Monoclinic Pt6CoPdSi8 from first principles

Pt6CoPdSi8 was built from Pt3PdSi4 (P21/m; itself made from PtSi by substitution) by replacing 50% of the Pd by Co in an ordered pattern.

Method
Structure relaxed by PBEsol in the program VASP. Relaxed separately: the machine-learned potential SevenNet-0.

Computing times, on virtual CPUs of a shared server
Method | k-points | One run
PBEsol (VASP) | 6×9×3 | 3.3 min on 4 CPUs
r2SCAN (VASP) | 6×9×3 | 3.7 min on 16 CPUs
SevenNet-0 | n/a | under 1 s on 1 CPU
One run is the wall time to compute the 16-atom cell from scratch, at fixed geometry with those k-points, plus any analysis of its bands, orbitals and charges, which differs between methods.

The density of states is a broadened average over interpolated bands, and can be 20% or more from the value at the Fermi level itself. The properties listed below are for a state with no moment on Co.

Structure
The crystal is monoclinic (Pm). Its primitive cell in POSCAR format:
Pt6CoPdSi8
1.0
5.484 0 -0.0049
0 3.5404 0
-0.0108 0 11.848
Si Co Pd Pt
8 1 1 6
Direct
0.688 0.25 0.7837
0.3243 0.75 0.2121
0.1804 0.25 0.9552
0.8221 0.75 0.0391
0.6792 0.25 0.2944
0.2968 0.75 0.6984
0.1639 0.25 0.4703
0.8366 0.75 0.5514
0.0016 0.25 0.6528
0.0007 0.75 0.3472
0.5015 0.25 0.0958
0.4991 0.75 0.9003
0.0019 0.25 0.1541
0.9966 0.75 0.8408
0.5045 0.25 0.598
0.5029 0.75 0.4064

Properties
Property | PBEsol | SevenNet-0
Formation energy (eV/atom) | −0.725 | −0.652
Volume per atom (Å³) | 14.38 | 14.89
Bulk modulus (GPa) | n/a | 161
Density of states within 0.4 eV of E_F (states/eV per atom) | 0.25 | n/a

It has no band gap in PBEsol, and the states at the Fermi level are mainly Pt d and Co d.

Stability
At 0 K, SevenNet-0 finds no imaginary vibration in a supercell of 64 atoms.